Relaxed structures: YTaO4

One point defect at a time was put into YTaO4: O vacancy (next to 1 Ta and 2 Y); O vacancy (next to 2 Ta); Y-on-Ta antisite. The perfect cell has 30 atoms. Its lattice was held, and the atoms relaxed.

YTaO4 (I-4m2), relaxed in r2SCAN (VASP):
{"group": "I-4m2", "cell": {"a": 3.994, "c": 11.095}, "sites": [["O", "4e", 0, 0, 0.2248], ["O", "4f", 0, 0.5, 0.5726], ["Ta", "2d", 0, 0.5, 0.75], ["Y", "2a", 0, 0, 0]]}

A neutral O vacancy (next to 1 Ta and 2 Y) in YTaO4 (I-4m2), 30-atom cell, spin-polarized, relaxed in r2SCAN (VASP):
29
Lattice="5.9904 1.9968 -5.5474 -5.9904 -1.9968 -5.5474 -1.9968 5.9904 -5.5474" pbc="T T T"
Ta -1.995 3.993 -13.841
O -5.993 4.008 -11.907
O -1.959 4.046 -11.877
Y 0 0 -11.076
Y -3.982 4.028 -11.11
Y 0.079 3.976 -11.147
O -3.994 1.997 -10.364
O -0.017 2.01 -10.278
O 0.084 5.951 -10.297
O -3.995 0.003 -8.636
O 0 0 -8.605
O -3.992 3.991 -8.636
O -0.002 3.985 -8.555
O 3.996 4.002 -8.555
Ta -3.994 1.997 -8.397
Ta -0.001 1.997 -8.293
Ta -0.003 5.973 -8.324
O -5.93 1.994 -7.968
O -2.057 2 -7.968
O 1.976 1.992 -8.024
O 2.018 5.995 -8.024
O 3.997 1.982 -6.359
O -0.038 1.945 -6.329
Y -2.075 2.015 -5.6
Y 1.985 1.962 -5.563
O -2.081 0.04 -4.749
O -1.98 3.981 -4.731
Ta -1.993 0.017 -2.776
O 0 0 -2.532

A neutral O vacancy (next to 1 Ta and 2 Y) in YTaO4 (I-4m2), 30-atom cell, spin-polarized, relaxed in PBEsol (VASP):
29
Lattice="5.9809 1.9936 -5.5058 -5.9809 -1.9936 -5.5058 -1.9936 5.9809 -5.5058" pbc="T T T"
Ta -1.986 3.987 -13.733
O -5.985 3.986 -11.806
O -1.954 4.034 -11.768
Y 0.078 3.966 -11.058
Y 0 0 -10.994
Y -3.978 4.025 -11.03
O -3.987 1.994 -10.301
O 0.003 2.003 -10.21
O 0.1 5.94 -10.233
O -3.989 0.002 -8.572
O -3.985 3.985 -8.572
O 0 0 -8.536
O -0.003 3.977 -8.498
O 3.991 3.997 -8.498
Ta -3.987 1.994 -8.345
Ta -0.001 5.963 -8.262
Ta -0.008 1.993 -8.227
O 1.973 1.987 -7.955
O 2.014 5.988 -7.955
O -5.918 1.992 -7.909
O -2.056 1.996 -7.909
O -0.04 1.947 -6.263
O 3.992 1.995 -6.3
Y -2.072 2.015 -5.553
Y 1.984 1.956 -5.524
O -2.093 0.041 -4.727
O -1.996 3.978 -4.705
Ta -1.993 0.018 -2.756
O 0 0 -2.516

A neutral O vacancy (next to 2 Ta) in YTaO4 (I-4m2), 30-atom cell, spin-polarized, relaxed in r2SCAN (VASP):
29
Lattice="5.9904 1.9968 -5.5474 -5.9904 -1.9968 -5.5474 -1.9968 5.9904 -5.5474" pbc="T T T"
Ta -2.01 4.017 -13.882
O -5.968 4.033 -11.92
O -2.02 3.954 -11.92
Y -0.021 3.996 -11.109
Y -3.994 3.994 -11.036
O -4.009 2.001 -10.262
O 0 1.997 -10.294
O -0.109 5.979 -10.3
O -3.975 -0.025 -8.648
O -0.009 0.004 -8.597
O 0.009 3.99 -8.597
O 3.975 4.018 -8.648
Ta -4.003 1.937 -8.283
Ta 0 1.997 -8.321
Ta 0.013 5.967 -8.335
O 1.997 5.99 -8.129
O -5.973 2.006 -8.017
O -2.005 2.005 -8.036
O 2.005 1.989 -8.036
O -2.014 5.981 -8.017
O 0 1.997 -6.359
O 3.993 1.883 -6.335
O -3.993 2.111 -6.335
Y -1.976 5.988 -5.562
Y -1.989 1.999 -5.538
Y 1.989 1.994 -5.538
O -1.888 4.005 -4.752
O -1.982 -0.005 -4.715
Ta -1.987 0.06 -2.736

A neutral O vacancy (next to 2 Ta) in YTaO4 (I-4m2), 30-atom cell, spin-polarized, relaxed in PBEsol (VASP):
29
Lattice="5.9809 1.9936 -5.5058 -5.9809 -1.9936 -5.5058 -1.9936 5.9809 -5.5058" pbc="T T T"
Ta -2.003 4.029 -13.777
O -2.013 3.947 -11.816
O -5.962 4.027 -11.816
Y -3.987 3.987 -10.972
Y -0.019 3.991 -11.028
O -4.003 2.004 -10.191
O 0 1.994 -10.232
O -0.103 5.972 -10.236
O -3.976 -0.028 -8.585
O 3.976 4.016 -8.585
O -0.004 0.007 -8.538
O 0.004 3.98 -8.538
Ta 0 1.994 -8.262
Ta 0.01 5.939 -8.271
Ta -3.993 1.893 -8.216
O 1.994 5.981 -8.05
O -5.963 2.003 -7.954
O -2.005 1.996 -7.974
O 2.005 1.991 -7.974
O -2.011 5.971 -7.954
O 3.985 1.886 -6.274
O 0 1.994 -6.3
O -3.985 2.102 -6.274
Y -1.985 1.994 -5.499
Y 1.985 1.993 -5.499
Y -1.975 5.977 -5.522
O -1.978 -0.011 -4.686
O -1.891 3.996 -4.73
Ta -1.988 0.1 -2.711
